Crystal record: TaVSiGe (Pmm2)

TaVSiGe was modelled from TiVSiGe (Pmm2; itself made from TiSi by substitution) by replacing Ti by Ta.

GPAW relaxed the cell in PBEsol, with GPAW's PBE PAW data sets, plane waves to 550 eV, Gaussian smearing of 0.1 eV. A copy was also relaxed with the machine-learned potential SevenNet-l3i5 and rSCAN (VASP).

Computing times, on virtual CPUs of a shared server
Method | k-points | One run
PBEsol (GPAW) | 13×5×7 | 4.1 min on 2 CPUs
rSCAN (VASP) | 13×5×7 | not given
SevenNet-l3i5 | n/a | under 1 s on 1 CPU
One run is the wall time to compute the 8-atom cell from scratch, at fixed geometry with those k-points, plus any analysis of its bands, orbitals and charges, which differs between methods.

A machine-learned potential finds that this structure, once disturbed, distorts and gains at least 5 meV per atom. The density of states is a broadened average over interpolated bands, and can be 20% or more from the value at the Fermi level itself.

The crystal is orthorhombic, Pmm2 (No. 25), with a = 2.858 Å, b = 7.950 Å, c = 5.252 Å. Its sites are Si 2g (0, 0.264, 0.638); Ta 1c (1/2, 0, 0.467), 1a (0, 0, 0.961); V 1b (0, 1/2, 0.957), 1d (1/2, 1/2, 0.469); Ge 2h (1/2, 0.265, 0.138).

At 0 K, SevenNet-l3i5 finds it unstable, with imaginary vibration at the zone centre (down to 39i cm⁻¹).

Property | Method and value
Formation energy (eV/atom) | PBEsol gives −0.279, SevenNet-l3i5 gives −0.284, rSCAN gives −0.190
Volume per atom (Å³) | PBEsol gives 14.92, SevenNet-l3i5 gives 15.56, rSCAN gives 15.11
Density of states at E_F (states/eV per atom) | PBEsol gives 0.50, rSCAN gives 0.44

It has no band gap in PBEsol, and the states at the Fermi level are mainly V d and Ta d. Local-orbital BLYP in the program SIESTA disagrees on the formation energy, giving 0.018 eV/atom.